Orthorhombic Rh5Mg from first principles

Rh5Mg was built from Rh5In (Cmmm) by replacing In by Mg.

We optimised the atoms and lattice with plane-wave r2SCAN, keeping the symmetry. For comparison we relaxed it with the hybrid HSE06, PBEsol and the machine-learned potential PET-OMat-S.

Computing times, on virtual CPUs of a shared AMD EPYC server
Method | k-points | One run
r2SCAN | 10×10×10 | 82 s on 1 CPU
PBEsol | 10×10×10 | 52 s on 1 CPU
HSE06 | 8×8×8 | 81 s on 6 CPUs
HISS | 8×8×8 | 58 s on 6 CPUs
PET-OMat-S | n/a | under 1 s on 1 CPU
One run is the wall time to compute the 6-atom cell from scratch, at fixed geometry with those k-points, plus any analysis of its bands, orbitals and charges, which differs between methods.

HSE06 tends to make a metal's bands too wide and its moments too large, so a GGA is often nearer to measurement. The density of states is a broadened average over interpolated bands, and can be 20% or more from the value at the Fermi level itself.

The crystal is orthorhombic (Cmmm). Its primitive cell in extended XYZ format, in Å:
6
Lattice="1.9073 -5.83 0 1.9073 5.83 0 0 0 3.7971" pbc="T T T"
Rh 0 0 0
Rh 1.907 -1.971 0
Rh 1.907 1.971 0
Rh 1.907 -3.833 1.899
Rh 1.907 3.833 1.899
Mg 1.907 0 1.899

At 0 K, r2SCAN finds no imaginary vibration at the zone centre.

Property | r2SCAN | HSE06 | PBEsol | PET-OMat-S
Formation energy (eV/atom) | −0.125 | −0.168 | −0.094 | −0.125
Volume per atom (Å³) | 14.07 | 13.88 | 13.88 | 14.44
Bulk modulus (GPa) | n/a | n/a | 222 | 190
Density of states at E_F (states/eV per atom) | 1.17 | 0.86 | 1.22 | n/a
Shear modulus (GPa) | n/a | n/a | 112 | 97
Debye temperature from elasticity (K) | n/a | n/a | 446 | 417
Highest phonon at Γ (cm⁻¹) | 310 | 314 | 318 | 304

It has no band gap in r2SCAN, and the states at the Fermi level are mainly Rh d. It has none in HSE06 or HISS either.